Relaxed structures: SiS2

The amount of Pb in SiS2 was varied, by putting it in place of one Si atom in cells of 48, 30 and 12 atoms. In each cell the atoms and the lattice relaxed.

SiS2 (Ibam), relaxed in vdW-DF-cx (Quantum ESPRESSO):
{"group": "Ibam", "cell": {"a": 5.537, "b": 9.483, "c": 5.55}, "sites": [["S", "8j", 0.2132, 0.1196, 0.5], ["Si", "4a", 0, 0, 0.25]]}

Pb substituting for Si in SiS2 (Ibam), 6.25% Pb, relaxed in HSE06+D3 (VASP):
{"group": "F222", "cell": {"a": 11.225, "b": 20.343, "c": 22.272}, "sites": [["Pb", "4a", 0, 0, 0], ["S", "16k", 0.118, 0.057, 0.5522], ["S", "16k", 0.1245, 0.056, 0.8007], ["S", "16k", 0.1248, 0.1944, 0.9259], ["S", "16k", 0.1249, 0.1946, 0.1764], ["S", "16k", 0.125, 0.1945, 0.426], ["S", "16k", 0.1252, 0.1942, 0.6761], ["S", "16k", 0.1254, 0.0555, 0.3013], ["S", "16k", 0.1539, 0.0604, 0.0554], ["Si", "4b", 0, 0, 0.5], ["Si", "8e", 0.2369, 0, 0.5], ["Si", "8g", 0, 0, 0.2504], ["Si", "8h", 0.25, 0.25, 0.1252], ["Si", "8h", 0.25, 0.25, 0.6251], ["Si", "8i", 0.25, 0.0002, 0.75], ["Si", "16k", 0.0001, 0.2499, 0.3748]]}

Pb substituting for Si in SiS2 (Ibam), 6.25% Pb, relaxed in rVV10 (our DFT code) (doubtful: it relaxed to a cell whose proportions differ from the given one's by over 8%):
{"group": "F222", "cell": {"a": 11.361, "b": 19.001, "c": 22.005}, "sites": [["Pb", "4b", 0, 0, 0.5], ["S", "16k", 0.1174, 0.0615, 0.0543], ["S", "16k", 0.1241, 0.0601, 0.3028], ["S", "16k", 0.1246, 0.1904, 0.4284], ["S", "16k", 0.1247, 0.1909, 0.6791], ["S", "16k", 0.125, 0.1909, 0.9283], ["S", "16k", 0.1254, 0.1904, 0.1783], ["S", "16k", 0.1258, 0.0591, 0.8039], ["S", "16k", 0.1567, 0.0647, 0.5587], ["Si", "4a", 0, 0, 0], ["Si", "8e", 0.2361, 0, 0], ["Si", "8g", 0, 0, 0.2493], ["Si", "8h", 0.25, 0.25, 0.1248], ["Si", "8h", 0.25, 0.25, 0.6254], ["Si", "8i", 0.25, 0.0004, 0.25], ["Si", "16k", 0, 0.25, 0.1253]]}

Pb substituting for Si in SiS2 (Ibam), 6.25% Pb, relaxed in r2SCAN+D3(BJ) (our DFT code):
{"group": "F222", "cell": {"a": 11.203, "b": 19.127, "c": 22.113}, "sites": [["Pb", "4b", 0, 0, 0.5], ["S", "16k", 0.1176, 0.0607, 0.0533], ["S", "16k", 0.1242, 0.0592, 0.3018], ["S", "16k", 0.1248, 0.1918, 0.9274], ["S", "16k", 0.1248, 0.1911, 0.4273], ["S", "16k", 0.125, 0.1916, 0.678], ["S", "16k", 0.1252, 0.1913, 0.1774], ["S", "16k", 0.1258, 0.0583, 0.803], ["S", "16k", 0.1552, 0.0634, 0.5573], ["Si", "4a", 0, 0, 0], ["Si", "8e", 0.2364, 0, 0], ["Si", "8g", 0, 0, 0.2493], ["Si", "8h", 0.25, 0.25, 0.125], ["Si", "8h", 0.25, 0.25, 0.6252], ["Si", "8i", 0.25, 0.0003, 0.25], ["Si", "16k", 0, 0.2499, 0.6253]]}

Pb substituting for Si in SiS2 (Ibam), 6.25% Pb, relaxed in LDA (CP2K) (doubtful: it relaxed to a cell whose proportions differ from the given one's by over 8%):
{"group": "F222", "cell": {"a": 11.126, "b": 18.096, "c": 21.811}, "sites": [["Pb", "4b", 0, 0, 0.5], ["S", "16k", 0.1182, 0.0629, 0.0545], ["S", "16k", 0.1239, 0.0616, 0.3031], ["S", "16k", 0.1245, 0.1893, 0.4291], ["S", "16k", 0.1245, 0.1896, 0.6794], ["S", "16k", 0.1253, 0.1891, 0.9288], ["S", "16k", 0.1256, 0.1888, 0.1787], ["S", "16k", 0.1262, 0.0603, 0.8046], ["S", "16k", 0.1531, 0.0655, 0.5585], ["Si", "4a", 0, 0, 0], ["Si", "8e", 0.2375, 0, 0], ["Si", "8g", 0, 0, 0.2491], ["Si", "8h", 0.25, 0.25, 0.1247], ["Si", "8h", 0.25, 0.25, 0.6253], ["Si", "8i", 0.25, 0.0006, 0.25], ["Si", "16k", 0, 0.2497, 0.1251]]}

Pb substituting for Si in SiS2 (Ibam), 10% Pb, relaxed in HSE06+D3 (VASP):
{"group": "C2", "cell": {"a": 17.609, "b": 10.196, "c": 12.47, "beta": 134.18}, "sites": [["Pb", "2b", 0, 0.6973, 0.5], ["S", "4c", 0.0287, 0.3133, 0.6906], ["S", "4c", 0.0514, 0.0901, 0.224], ["S", "4c", 0.0577, 0.5857, 0.1884], ["S", "4c", 0.0814, 0.8174, 0.732], ["S", "4c", 0.1384, 0.8097, 0.1046], ["S", "4c", 0.1443, 0.3139, 0.0674], ["S", "4c", 0.1648, 0.088, 0.5999], ["S", "4c", 0.1712, 0.581, 0.6494], ["S", "4c", 0.2254, 0.0906, 0.9835], ["S", "4c", 0.2487, 0.3108, 0.5198], ["Si", "2a", 0, 0.6975, 0], ["Si", "4c", 0.0872, 0.202, 0.8799], ["Si", "4c", 0.1091, 0.2003, 0.4129], ["Si", "4c", 0.1957, 0.6987, 0.2931], ["Si", "4c", 0.2168, 0.7011, 0.8269]]}

Pb substituting for Si in SiS2 (Ibam), 10% Pb, relaxed in rVV10 (our DFT code) (doubtful: it relaxed to a cell whose proportions differ from the given one's by over 8%):
{"group": "C2", "cell": {"a": 17.514, "b": 9.536, "c": 12.258, "beta": 132.86}, "sites": [["Pb", "2b", 0, 0.6888, 0.5], ["S", "4c", 0.0272, 0.3217, 0.6819], ["S", "4c", 0.0521, 0.0833, 0.2213], ["S", "4c", 0.0578, 0.5776, 0.1926], ["S", "4c", 0.081, 0.8228, 0.7384], ["S", "4c", 0.1382, 0.818, 0.0992], ["S", "4c", 0.1431, 0.3239, 0.068], ["S", "4c", 0.1652, 0.0801, 0.6061], ["S", "4c", 0.1781, 0.571, 0.653], ["S", "4c", 0.2246, 0.0853, 0.975], ["S", "4c", 0.2498, 0.3181, 0.5166], ["Si", "2a", 0, 0.6975, 0], ["Si", "4c", 0.0863, 0.2038, 0.8768], ["Si", "4c", 0.1102, 0.2004, 0.4151], ["Si", "4c", 0.1954, 0.699, 0.292], ["Si", "4c", 0.2177, 0.7019, 0.8297]]}

Pb substituting for Si in SiS2 (Ibam), 10% Pb, relaxed in r2SCAN+D3(BJ) (our DFT code):
{"group": "C2", "cell": {"a": 17.556, "b": 9.608, "c": 12.287, "beta": 133.73}, "sites": [["Pb", "2b", 0, 0.6901, 0.5], ["S", "4c", 0.0278, 0.3202, 0.685], ["S", "4c", 0.0509, 0.0854, 0.2212], ["S", "4c", 0.0588, 0.5789, 0.192], ["S", "4c", 0.0803, 0.8204, 0.7348], ["S", "4c", 0.1376, 0.8155, 0.1002], ["S", "4c", 0.1447, 0.3222, 0.0689], ["S", "4c", 0.1649, 0.0821, 0.6038], ["S", "4c", 0.175, 0.574, 0.6506], ["S", "4c", 0.2248, 0.0862, 0.9783], ["S", "4c", 0.2486, 0.3168, 0.5174], ["Si", "2a", 0, 0.6967, 0], ["Si", "4c", 0.0871, 0.2036, 0.8785], ["Si", "4c", 0.1094, 0.2008, 0.414], ["Si", "4c", 0.1959, 0.6988, 0.2924], ["Si", "4c", 0.217, 0.7018, 0.8282]]}

Pb substituting for Si in SiS2 (Ibam), 10% Pb, relaxed in LDA (CP2K) (doubtful: it relaxed to a cell whose proportions differ from the given one's by over 8%):
{"group": "C2", "cell": {"a": 17.256, "b": 9.167, "c": 11.714, "beta": 131.59}, "sites": [["Pb", "2b", 0, 0.7159, 0.5], ["S", "4c", 0.0234, 0.0769, 0.3722], ["S", "4c", 0.045, 0.3205, 0.8793], ["S", "4c", 0.0618, 0.8209, 0.9226], ["S", "4c", 0.0818, 0.5784, 0.4232], ["S", "4c", 0.1342, 0.5764, 0.176], ["S", "4c", 0.1508, 0.0749, 0.2214], ["S", "4c", 0.1691, 0.8347, 0.6976], ["S", "4c", 0.1704, 0.3198, 0.7253], ["S", "4c", 0.2219, 0.3158, 0.4766], ["S", "4c", 0.2434, 0.0798, 0.9829], ["Si", "2a", 0, 0.6979, 0], ["Si", "4c", 0.0881, 0.1969, 0.2974], ["Si", "4c", 0.1092, 0.1996, 0.8049], ["Si", "4c", 0.1957, 0.6989, 0.0978], ["Si", "4c", 0.2152, 0.6996, 0.6034]]}

Pb substituting for Si in SiS2 (Ibam), 25% Pb, relaxed in HSE06+D3 (VASP):
12
Lattice="-2.7649 5.0418 -2.902 -2.7649 -5.0418 -2.902 -5.6634 0 5.9384" pbc="T T T"
Si -5.543 -0.004 -4.492
S -4.349 1.2 -3.194
S -3.911 -3.911 -2.999
Pb -5.58 0.013 -1.401
S -4.004 3.844 -0.313
S -4.391 -1.198 0.414
S -6.811 1.2 0.393
Si -5.617 -0.004 1.691
S -7.279 3.908 2.964
S -6.78 -1.134 3.076
S -4.484 1.131 3.1
Si -5.647 -0.002 4.471

Pb substituting for Si in SiS2 (Ibam), 25% Pb, relaxed in rVV10 (our DFT code) (doubtful: it relaxed to a cell whose proportions differ from the given one's by over 8%):
12
Lattice="-2.72 4.6007 -2.9046 -2.72 -4.6007 -2.9046 -5.788 0 6.1564" pbc="T T T"
Si -5.501 -0.009 -4.49
S -4.251 1.174 -3.179
Pb -5.571 0.009 -1.322
S -4.112 3.433 -0.33
S -1.203 1.12 -0.137
S -6.89 1.174 0.535
S -4.309 -1.168 0.59
Si -5.64 -0.009 1.846
S -6.888 -1.122 3.224
S -7.321 3.478 3.193
S -4.498 1.12 3.302
Si -5.745 0.002 4.661

Pb substituting for Si in SiS2 (Ibam), 25% Pb, relaxed in r2SCAN+D3(BJ) (our DFT code) (doubtful: it relaxed to a cell whose proportions differ from the given one's by over 8%):
12
Lattice="-2.8084 4.5582 -2.884 -2.8084 -4.5582 -2.884 -5.8663 0 6.01" pbc="T T T"
Si -5.651 -0.009 -4.462
S -4.407 1.146 -3.159
S -3.988 -3.444 -2.996
Pb -5.71 0.015 -1.351
S -4.142 3.404 -0.319
S -4.47 -1.154 0.5
S -7.014 1.146 0.456
Si -5.769 -0.009 1.759
S -6.984 -1.107 3.134
S -7.494 3.451 3.058
S -4.625 1.114 3.177
Si -5.835 0.006 4.538
